Relaxed structures: Cs2Ac2SeS3

A uniaxial stress strained Cs2Ac2SeS3 along [100]. Positive strain is tensile. Indices refer to the conventional cell of the ordered crystal (Pm). On the hexagonal axes of the simpler crystal in which Se and S aren't told apart, [100] is of the type <10-10>. The atoms and the rest of the lattice relaxed, so that the only stress is the imposed one.

Cs2Ac2SeS3 (Pm), -0.8% uniaxial strain along [100], relaxed in r2SCAN:
{"group": "Pm", "cell": {"a": 7.759, "b": 4.526, "c": 8.626, "beta": 107.68}, "sites": [["Ac", "1a", 0.4989, 0, 0.5046], ["Ac", "1b", 0.0043, 0.5, 0.5048], ["Cs", "1a", 0.0071, 0, 0.0002], ["Cs", "1b", 0.4916, 0.5, 0.9954], ["S", "1a", 0.2296, 0, 0.6927], ["S", "1b", 0.2716, 0.5, 0.3144], ["S", "1b", 0.732, 0.5, 0.6929], ["Se", "1a", 0.7649, 0, 0.295]]}

Cs2Ac2SeS3 (Pm), -0.8% uniaxial strain along [100], relaxed in PBEsol:
{"group": "Pm", "cell": {"a": 7.665, "b": 4.471, "c": 8.473, "beta": 107.79}, "sites": [["Ac", "1a", 0.4989, 0, 0.5047], ["Ac", "1b", 0.0044, 0.5, 0.5052], ["Cs", "1a", 0.0071, 0, 0.0003], ["Cs", "1b", 0.4918, 0.5, 0.9955], ["S", "1a", 0.2298, 0, 0.6938], ["S", "1b", 0.2713, 0.5, 0.3133], ["S", "1b", 0.7322, 0.5, 0.6937], ["Se", "1a", 0.7645, 0, 0.2935]]}

Cs2Ac2SeS3 (Pm), +0.8% uniaxial strain along [100], relaxed in r2SCAN:
{"group": "Pm", "cell": {"a": 7.884, "b": 4.506, "c": 8.587, "beta": 107.64}, "sites": [["Ac", "1a", 0.4988, 0, 0.5045], ["Ac", "1b", 0.0045, 0.5, 0.5049], ["Cs", "1a", 0.0064, 0, 0.0001], ["Cs", "1b", 0.4919, 0.5, 0.9956], ["S", "1a", 0.2299, 0, 0.6923], ["S", "1b", 0.2714, 0.5, 0.315], ["S", "1b", 0.732, 0.5, 0.6919], ["Se", "1a", 0.765, 0, 0.2958]]}

Cs2Ac2SeS3 (Pm), +0.8% uniaxial strain along [100], relaxed in PBEsol:
{"group": "Pm", "cell": {"a": 7.789, "b": 4.451, "c": 8.431, "beta": 107.74}, "sites": [["Ac", "1a", 0.4988, 0, 0.5046], ["Ac", "1b", 0.0047, 0.5, 0.5054], ["Cs", "1a", 0.0063, 0, 0.0002], ["Cs", "1b", 0.4921, 0.5, 0.9956], ["S", "1a", 0.2303, 0, 0.6933], ["S", "1b", 0.271, 0.5, 0.3139], ["S", "1b", 0.7323, 0.5, 0.6926], ["Se", "1a", 0.7645, 0, 0.2944]]}

Cs2Ac2SeS3 (Pm), +1.6% uniaxial strain along [100], relaxed in r2SCAN:
{"group": "Pm", "cell": {"a": 7.947, "b": 4.497, "c": 8.568, "beta": 107.65}, "sites": [["Ac", "1a", 0.4988, 0, 0.5045], ["Ac", "1b", 0.0047, 0.5, 0.505], ["Cs", "1a", 0.0061, 0, 0], ["Cs", "1b", 0.492, 0.5, 0.9956], ["S", "1a", 0.23, 0, 0.6921], ["S", "1b", 0.2713, 0.5, 0.3153], ["S", "1b", 0.732, 0.5, 0.6914], ["Se", "1a", 0.7651, 0, 0.2961]]}

Cs2Ac2SeS3 (Pm), +1.6% uniaxial strain along [100], relaxed in PBEsol:
{"group": "Pm", "cell": {"a": 7.85, "b": 4.442, "c": 8.412, "beta": 107.74}, "sites": [["Ac", "1a", 0.4988, 0, 0.5046], ["Ac", "1b", 0.0048, 0.5, 0.5054], ["Cs", "1a", 0.0059, 0, 0.0001], ["Cs", "1b", 0.4922, 0.5, 0.9957], ["S", "1a", 0.2305, 0, 0.693], ["S", "1b", 0.2708, 0.5, 0.3142], ["S", "1b", 0.7324, 0.5, 0.692], ["Se", "1a", 0.7645, 0, 0.2948]]}

Cs2Ac2SeS3 (Pm), +1.6% uniaxial strain along [100], other dimensions held, relaxed in r2SCAN:
{"group": "Pm", "cell": {"a": 7.947, "b": 4.516, "c": 8.619, "beta": 107.91}, "sites": [["Ac", "1a", 0.4988, 0, 0.5044], ["Ac", "1b", 0.0047, 0.5, 0.505], ["Cs", "1a", 0.0058, 0, 0.0002], ["Cs", "1b", 0.4923, 0.5, 0.9956], ["S", "1a", 0.2305, 0, 0.6914], ["S", "1b", 0.2709, 0.5, 0.3161], ["S", "1b", 0.7324, 0.5, 0.6905], ["Se", "1a", 0.7647, 0, 0.2968]]}

Cs2Ac2SeS3 (Pm), +1.6% uniaxial strain along [100], other dimensions held, relaxed in PBEsol:
{"group": "Pm", "cell": {"a": 7.85, "b": 4.461, "c": 8.464, "beta": 108.02}, "sites": [["Ac", "1a", 0.4987, 0, 0.5045], ["Ac", "1b", 0.0049, 0.5, 0.5055], ["Cs", "1a", 0.0056, 0, 0.0003], ["Cs", "1b", 0.4925, 0.5, 0.9957], ["S", "1a", 0.231, 0, 0.6923], ["S", "1b", 0.2704, 0.5, 0.3151], ["S", "1b", 0.7328, 0.5, 0.6911], ["Se", "1a", 0.7641, 0, 0.2955]]}
